Relaxed structures: TaNbMo2Al12

One point defect at a time was put into TaNbMo2Al12: Al vacancy (site 1 of 6); Al vacancy (site 3 of 6). The perfect cell has 32 atoms. Its lattice was held, and the atoms relaxed.

A neutral Al vacancy (site 1 of 6) in TaNbMo2Al12 (Pmmm), 32-atom cell, relaxed in r2SCAN (VASP):
{"group": "Cmmm", "cell": {"a": 7.582, "b": 16.825, "c": 7.66}, "sites": [["Al", "2a", 0, 0, 0], ["Al", "2b", 0, 0.5, 0], ["Al", "2c", 0, 0.5, 0.5], ["Al", "8m", 0.25, 0.25, 0.2517], ["Al", "8n", 0, 0.1201, 0.2523], ["Al", "8n", 0, 0.3756, 0.2508], ["Al", "8p", 0.2497, 0.1247, 0], ["Al", "8q", 0.2457, 0.1199, 0.5], ["Mo", "8o", 0.2438, 0.5, 0.2432], ["Nb", "4j", 0, 0.2481, 0.5], ["Ta", "4i", 0, 0.2497, 0]]}

A neutral Al vacancy (site 1 of 6) in TaNbMo2Al12 (Pmmm), 32-atom cell, relaxed in PBEsol (VASP):
{"group": "Cmmm", "cell": {"a": 7.59, "b": 16.821, "c": 7.639}, "sites": [["Al", "2a", 0, 0, 0], ["Al", "2b", 0, 0.5, 0], ["Al", "2c", 0, 0.5, 0.5], ["Al", "8m", 0.25, 0.25, 0.252], ["Al", "8n", 0, 0.1197, 0.253], ["Al", "8n", 0, 0.3756, 0.251], ["Al", "8p", 0.2496, 0.1246, 0], ["Al", "8q", 0.2454, 0.1194, 0.5], ["Mo", "8o", 0.2435, 0.5, 0.2432], ["Nb", "4j", 0, 0.248, 0.5], ["Ta", "4i", 0, 0.2496, 0]]}

A neutral Al vacancy (site 3 of 6) in TaNbMo2Al12 (Pmmm), 32-atom cell, relaxed in r2SCAN (VASP):
31
Lattice="7.5815 0 0 0 -7.6603 0 -3.7908 0 -8.4124" pbc="T T T"
Mo 0.019 -5.75 -8.407
Mo 3.771 -5.75 -8.407
Mo -3.722 -1.912 -8.363
Mo -0.069 -1.912 -8.363
Al -1.895 -5.748 -6.317
Al 1.895 -5.749 -6.34
Al -0.001 -3.825 -6.321
Al 3.792 -3.825 -6.321
Al -1.895 -1.912 -6.313
Al 1.895 -1.912 -6.326
Al -0.001 -0.005 -6.314
Al 3.791 -0.005 -6.314
Ta -1.895 -7.608 -4.248
Al 0.023 -5.74 -4.184
Al 3.768 -5.74 -4.184
Nb -1.895 -3.881 -4.246
Nb 1.895 -3.808 -4.203
Al -0.066 -1.917 -4.153
Al 3.857 -1.917 -4.153
Ta 1.895 -0.02 -4.203
Al 1.895 -5.752 -2.093
Al 5.686 -5.748 -2.091
Al -0.088 -3.73 -2.09
Al 3.879 -3.73 -2.09
Al 1.895 -1.911 -2.077
Al -0.092 -0.103 -2.099
Al 3.882 -0.103 -2.099
Al 5.686 -3.749 -0.072
Al 5.686 -0.083 -0.073
Al 1.895 -7.639 -0.029
Al 1.895 -3.853 -0.03

A neutral Al vacancy (site 3 of 6) in TaNbMo2Al12 (Pmmm), 32-atom cell, relaxed in PBEsol (VASP):
31
Lattice="7.5896 0 0 0 -7.6391 0 -3.7948 0 -8.4103" pbc="T T T"
Mo 0.037 -5.735 -8.406
Mo 3.757 -5.735 -8.406
Mo -3.716 -1.907 -8.358
Mo -0.079 -1.907 -8.358
Al -1.897 -5.731 -6.319
Al 1.897 -5.732 -6.339
Al 0 -3.815 -6.322
Al 3.795 -3.815 -6.322
Al -1.897 -1.908 -6.312
Al 1.897 -1.907 -6.319
Al 0 -0.004 -6.315
Al 3.795 -0.004 -6.315
Ta -1.897 -7.585 -4.25
Al 0.024 -5.723 -4.18
Al 3.771 -5.723 -4.18
Nb -1.897 -3.873 -4.248
Nb 1.897 -3.795 -4.2
Al -0.069 -1.912 -4.152
Al 3.864 -1.912 -4.152
Ta 1.897 -0.022 -4.2
Al 1.897 -5.735 -2.092
Al 5.692 -5.732 -2.089
Al -0.097 -3.711 -2.088
Al 3.892 -3.711 -2.088
Al 1.897 -1.906 -2.076
Al -0.1 -0.111 -2.096
Al 3.894 -0.111 -2.096
Al 5.692 -3.726 -0.072
Al 5.692 -0.096 -0.073
Al 1.897 -7.61 -0.032
Al 1.897 -3.851 -0.034
